Tetragonal Y4AgCd from first principles

Y4AgCd was built from Y4AgIn (P4/mmm) by replacing In by Cd.

How was it computed?
r2SCAN: meta-GGA DFT (our DFT code), gave the structure
PBEsol: plane-wave DFT (our DFT code), relaxed for itself

Computing times, on virtual CPUs of a shared AMD EPYC server
Method | k-points | One run
r2SCAN (our DFT code) | 10×10×3 | 44 s on 1 CPU
PBEsol (our DFT code) | 10×10×3 | 29 s on 1 CPU
rSCAN (GPAW) | 10×10×3 | not given
SCAN+rVV10 (VASP) | 10×10×3 | not given
HSE06 (our DFT code) | 8×8×3 | 46 s on 4 CPUs
HSE12s+SOC (our DFT code) | 8×8×3 | 2 min on 16 CPUs
One run is the wall time to compute the 6-atom cell from scratch, at fixed geometry with those k-points, plus any analysis of its bands, orbitals and charges, which differs between methods.

The plasma energy is the unscreened one, from the bands' slopes on the Fermi surface, which was sampled on a fine grid of its own, and not on the k-mesh. It is not the plasmon's energy, which is shifted by transitions between bands. Among metals that have been measured, Drude fits to optical data mostly come within 10% of such values for simple and noble metals. They are up to about 40% lower for transition metals and their compounds, and lower still for strongly correlated ones. The mean over directions is a root mean square. The product ρλ of resistivity and mean free path follows from the Fermi surface alone, which was sampled on a fine grid of its own, and not on the k-mesh. It assumes one mean free path λ for all electrons, and gives neither ρ nor λ by itself. The smaller it is, the less resistivity a thin film's or wire's surfaces add. As a guide to real films it is rough: among metals that have been measured, fits to resistivity against thickness match it for some, and are larger for most, at times tenfold. The mean over directions is a harmonic one, and can be far from the value in any one direction: here the values in the basal plane and along c differ by a factor of up to 1.7.

Where are the atoms?
data_Y4AgCd
_symmetry_space_group_name_H-M 'P4/mmm'
_symmetry_Int_Tables_number 123
_cell_length_a 3.612
_cell_length_b 3.612
_cell_length_c 12.952
_cell_angle_alpha 90
_cell_angle_beta 90
_cell_angle_gamma 90
loop_
_atom_site_label
_atom_site_fract_x
_atom_site_fract_y
_atom_site_fract_z
Y1 0 0 0.3471
Y2 0.5 0.5 0.1414
Ag1 0 0 0
Cd1 0.5 0.5 0.5

What does the calculation predict?
Method | Formation energy (eV/atom) | Volume per atom (Å³) | Drude plasma energy (mean over directions), in eV | Resistivity times mean free path, ρλ (mean over directions), in 10⁻¹⁶ Ω m²
r2SCAN | −0.210 | 28.16 | 2.96 | 14.8
PBEsol | −0.200 | 26.66 | 2.87 | 15.3

It has no band gap in r2SCAN, and the states at the Fermi level are mainly Y d. It has none in HSE06 or HSE12s+SOC either.

What is known of its stability?
At 0 K, PBEsol finds an imaginary vibration in a supercell of 192 atoms, which may only come from too few k-points, though PBEsol in the program VASP finds no imaginary vibration at the zone centre.